Li4VO4F (Cc)

The starting structure is Materials Project mp-752582.

VASP relaxed the atoms and the lattice in PBE+U, with PBE PAW potentials (Li_sv, O, F, V_pv), a 520 eV cutoff, Gaussian smearing of 0.05 eV, U = 3.25 eV on V d and 5×5×3 k-points along the computed cell's own vectors. r2SCAN was run once at that geometry, with no U, from the same starting spins. The spins are collinear and spin–orbit coupling is left out, so no moment has an orbital part. An atom's moment is the part within a sphere round it, so the atoms' moments needn't add up to the cell's.

Computing times, on virtual CPUs of a shared Intel Xeon server
Method | k-points | Work | Runs | Total CPU time
PBE+U (VASP) | 5×5×3 | 1 cell of 20 atoms, relaxed | 3 | 51 min
r2SCAN (VASP) | 5×5×3 | 1 cell of 20 atoms, fixed geometry | 1 | 58 min
A total includes any relaxation, mostly from another method's geometry, and further runs for band edges, spin states, other properties or references, whose cells and meshes can differ.

The PBE+U formation energy is against the pure elements, each relaxed by the same method but with no U on V. It includes the fitted corrections of Wang et al. (2021) that the Materials Project uses: −0.687 eV for each O, −0.462 eV for each F and −1.700 eV for each V. In a test on known compounds, such values lay typically 0.05 eV per atom from measured enthalpies, and over 0.18 in one case of ten. It doesn't show whether the crystal is stable against other compounds.

The crystal is monoclinic (Cc). Its 20-atom cell in fractional coordinates:
a, b, c = 5.234, 5.234, 8.921 Å; α, β, γ = 90.21°, 90.21°, 109.6°
Li 0.363 0.1217 0.4221
Li 0.2477 0.889 0.7464
Li 0.5324 0.1486 0.0413
Li 0.1486 0.5324 0.5413
Li 0.1217 0.363 0.9221
Li 0.9487 0.7415 0.0344
Li 0.889 0.2477 0.2464
Li 0.7415 0.9487 0.5344
O 0.8977 0.7062 0.6324
O 0.7653 0.4165 0.9036
O 0.5634 0.3521 0.2475
O 0.5352 0.1609 0.628
O 0.4165 0.7653 0.4036
O 0.3521 0.5634 0.7475
O 0.7062 0.8977 0.1324
O 0.1609 0.5352 0.128
F 0.201 0.0341 0.9337
F 0.0341 0.201 0.4337
V 0.4642 0.6375 0.2289
V 0.6375 0.4642 0.7289

Spin moments in μB, in the same order of atoms:
PBE+U: 0.00 0.00 0.00 0.00 0.00 0.00 0.00 0.00 0.00 0.00 0.00 0.00 0.00 0.00 0.00 0.00 0.00 0.00 0.00 0.00
r2SCAN: 0.00 0.00 0.00 0.00 0.00 0.00 0.00 0.00 0.00 0.00 0.00 0.00 0.00 0.00 0.00 0.00 0.00 0.00 0.00 0.00

Net spin moment of the 20-atom cell: PBE+U gives 0.00 μB, r2SCAN gives 0.00 μB
Formation energy: PBE+U gives −2.630 eV/atom
Volume: PBE+U gives 11.51 Å³ per atom

In PBE+U the state given has no atom with a moment of 0.1 μB or more, and a gap at the computed k-points. Its spins started with sizes of 3 μB on V. The crystal was first relaxed from a start with parallel spins, and one other pattern of signs was then tried at that geometry. That ended with much the same moments as the first. An order that wasn't tried may lie lower. The relaxation kept the symmetry of the atoms and their starting spins. Any distortions of under 0.02 Å were then averaged out.